Relaxed structures: AlGaN2

One point defect at a time was put into AlGaN2: Al-on-Ga antisite; N-on-Al antisite; H interstitial. The perfect cell has 36 atoms. Its lattice was held, and the atoms relaxed.

A neutral Al-on-Ga antisite in AlGaN2 (P3m1), 36-atom cell, relaxed in LDA (VASP):
{"group": "R3m", "cell": {"a": 9.372, "c": 15.182}, "sites": [["Al", "3a", 0, 0, 0.166], ["Al", "9b", 0.2214, 0.1107, 0.3317], ["Al", "9b", 0.222, 0.111, 0.9997], ["Al", "9b", 0.2221, 0.1111, 0.6658], ["Ga", "3a", 0, 0, 0.4998], ["Ga", "3a", 0, 0, 0.8335], ["Ga", "18c", 0.0001, 0.3329, 0.1664], ["N", "3a", 0, 0, 0.2912], ["N", "3a", 0, 0, 0.6278], ["N", "3a", 0, 0, 0.9614], ["N", "9b", 0.2178, 0.1089, 0.1244], ["N", "9b", 0.2219, 0.111, 0.4562], ["N", "9b", 0.2222, 0.1111, 0.7901], ["N", "18c", 0, 0.3336, 0.2947]]}

A neutral N-on-Al antisite in AlGaN2 (P3m1), 36-atom cell, relaxed in LDA (VASP):
{"group": "R3m", "cell": {"a": 9.372, "c": 15.182}, "sites": [["Al", "3a", 0, 0, 0.2195], ["Al", "3a", 0, 0, 0.555], ["Al", "18c", 0.0002, 0.3345, 0.2205], ["Ga", "9b", 0.0965, 0.5483, 0.7225], ["Ga", "9b", 0.1094, 0.2187, 0.7259], ["Ga", "9b", 0.111, 0.2221, 0.3883], ["N", "3a", 0, 0, 0.3437], ["N", "3a", 0, 0, 0.6791], ["N", "3a", 0, 0, 0.916], ["N", "3a", 0, 0, 0.9988], ["N", "9b", 0.0908, 0.5454, 0.5157], ["N", "9b", 0.1102, 0.2205, 0.5157], ["N", "9b", 0.1111, 0.5556, 0.8478], ["N", "18c", 0.0003, 0.3315, 0.6779]]}

A neutral H interstitial in AlGaN2 (P3m1), 36-atom cell, spin-polarized, relaxed in LDA (VASP):
37
Lattice="-4.6861 2.7055 5.0608 -4.6861 -2.7055 -5.0608 0 -5.411 5.0608" pbc="T T T"
N -4.691 -4.547 -3.208
N -6.284 -1.789 -3.208
N -3.162 -1.826 -3.21
Ga -4.728 -2.73 -2.578
N -4.736 -2.735 -0.631
Al -3.167 -1.828 -0.193
Al -4.737 -4.53 -0.039
Al -6.291 -1.838 -0.039
H -1.9 -1.097 1.191
N -2.759 -1.593 1.621
N -4.739 -4.517 1.834
N -1.61 -4.533 1.848
N -6.281 -1.846 1.834
N -4.731 0.873 1.848
N -7.858 -4.537 1.85
Ga -6.287 -5.413 2.508
Ga -3.183 -5.415 2.476
Ga -1.559 -2.773 2.542
Ga -7.832 -2.738 2.508
Ga -6.281 -0.049 2.476
Ga -3.181 0.036 2.542
Ga -4.712 -2.72 2.558
N -3.184 -5.414 4.402
N -6.281 -0.051 4.402
N -6.301 -5.445 4.453
N -4.77 -2.754 4.52
N -7.866 -2.734 4.453
N -1.616 -2.727 4.454
N -3.17 -0.036 4.454
Al -4.741 -4.55 5.029
Al -7.86 -4.538 5.024
Al -1.617 -4.533 5.02
Al -6.311 -1.831 5.029
Al -3.193 -1.843 5.022
Al -4.734 0.866 5.02
Ga -4.734 -2.733 7.556
N -4.737 -2.735 9.506
